Relaxed structures: ScIn2GaN4

Biaxial strain was applied to ScIn2GaN4 in the (001) plane. Positive strain is tensile. Indices refer to the conventional cell of the ordered crystal (Cmmm). On the tetragonal axes of the simpler crystal in which Sc and Ga aren't told apart, (001) is of the type {001}. The atoms and the rest of the lattice relaxed, so that the only stress is the imposed one.

ScIn2GaN4 (Cmmm), -1.2% biaxial strain in the (001) plane, relaxed in PBE (VASP):
{"group": "Cmmm", "cell": {"a": 6.382, "b": 12.776, "c": 4.653}, "sites": [["Ga", "4i", 0, 0.1186, 0], ["In", "4f", 0.25, 0.25, 0.5], ["In", "4h", 0.2486, 0, 0.5], ["N", "4e", 0.25, 0.25, 0], ["N", "4g", 0.2365, 0, 0], ["N", "4j", 0, 0.1256, 0.5], ["N", "4j", 0, 0.3758, 0.5], ["Sc", "4i", 0, 0.37, 0]]}

ScIn2GaN4 (Cmmm), +1.2% biaxial strain in the (001) plane, relaxed in PBE (VASP):
{"group": "Cmmm", "cell": {"a": 6.537, "b": 13.086, "c": 4.554}, "sites": [["Ga", "4i", 0, 0.1157, 0], ["In", "4f", 0.25, 0.25, 0.5], ["In", "4h", 0.2495, 0, 0.5], ["N", "4e", 0.25, 0.25, 0], ["N", "4g", 0.234, 0, 0], ["N", "4j", 0, 0.1256, 0.5], ["N", "4j", 0, 0.3759, 0.5], ["Sc", "4i", 0, 0.367, 0]]}

ScIn2GaN4 (Cmmm), +2.4% biaxial strain in the (001) plane, relaxed in PBE (VASP):
{"group": "Cmmm", "cell": {"a": 6.615, "b": 13.241, "c": 4.51}, "sites": [["Ga", "4i", 0, 0.1138, 0], ["In", "4f", 0.25, 0.25, 0.5], ["In", "4h", 0.2497, 0.5, 0.5], ["N", "4e", 0.25, 0.25, 0], ["N", "4g", 0.2318, 0, 0], ["N", "4j", 0, 0.1257, 0.5], ["N", "4j", 0, 0.376, 0.5], ["Sc", "4i", 0, 0.3649, 0]]}

ScIn2GaN4 (Cmmm), +2.4% biaxial strain in the (001) plane, other dimensions held, relaxed in PBE (VASP):
{"group": "Cmmm", "cell": {"a": 6.615, "b": 13.241, "c": 4.602}, "sites": [["Ga", "4i", 0, 0.1134, 0], ["In", "4f", 0.25, 0.25, 0.5], ["In", "4h", 0.25, 0.5, 0.5], ["N", "4e", 0.25, 0.25, 0], ["N", "4g", 0.232, 0, 0], ["N", "4j", 0, 0.1255, 0.5], ["N", "4j", 0, 0.3756, 0.5], ["Sc", "4i", 0, 0.3645, 0]]}
